CdHg3S2Te2 (Amm2)

The starting structure is that of HgTe (F-43m), with 1/2 of the Te replaced by S and 1/4 of the Hg replaced by Cd in one ordered arrangement.

VASP relaxed the cell in r2SCAN, with PBE PAW potentials (S, Cd, Te, Hg), a 450 eV cutoff, Gaussian smearing of 0.02 eV. A copy was also relaxed with the hybrid HSE06 (VASP) and PBEsol (GPAW).

Computing times, on virtual CPUs of a shared AMD EPYC server
Method | k-points | One run
r2SCAN (VASP) | 6×4×4 | not given
PBEsol (GPAW) | 6×4×4 | 3.5 min on 2 CPUs
r2SCAN+D3(BJ) (VASP) | 6×4×4 | not given
TM (VASP) | 6×4×4 | not given
r2SCANh (VASP) | 4×2×2 | not given
HSE06 (VASP) | 4×2×2 | not given
One run is the wall time to compute the 8-atom cell from scratch, at fixed geometry with those k-points, plus any analysis of its bands, orbitals and charges, which differs between methods. Semilocal runs correct the energies, forces and stresses of r2SCANh (VASP) and HSE06 (VASP) for a coarse k-mesh, and a single run's time leaves them out.

Spin-orbit coupling is left out of the properties listed below, though the crystal holds Hg and Te. The formation energy's elemental references include the S8 molecule. The HSE06 k-mesh is coarse, which can put its gap about 0.1 eV off.

The crystal is orthorhombic (Amm2). Its primitive cell in extended XYZ format, in Å:
8
Lattice="4.435 0 0 0 4.4315 6.2168 0 -4.4315 6.2168" pbc="T T T"
S 0 -2.221 4.675
S 0 2.221 4.675
Cd 0 0 12.234
Te 2.217 0 7.783
Te 2.217 0 1.537
Hg 0 0 6.063
Hg 2.217 2.2 3.275
Hg 2.217 -2.2 3.275

Cd has 2 S at 2.59 and 2 Te at 2.82 Å; Hg has 2 S at 2.62 and 2 Te at 2.80 to 2.81 Å.

At 0 K, PBEsol finds no imaginary vibration at the zone centre.

Property | Method and value
Band gap (eV) | r2SCAN gives 0.00, HSE06 gives 0.27, PBEsol gives 0.00
Formation energy (eV/atom) | r2SCAN gives −0.279, HSE06 gives −0.311, PBEsol gives −0.242
Volume per atom (Å³) | r2SCAN gives 30.55, HSE06 gives 30.38, PBEsol gives 29.67
Bulk modulus (GPa) | r2SCAN gives 48, PBEsol gives 50
Shear modulus (GPa) | r2SCAN gives 11, PBEsol gives 13
Debye temperature from elasticity (K) | r2SCAN gives 136, PBEsol gives 147

It has no band gap in r2SCAN.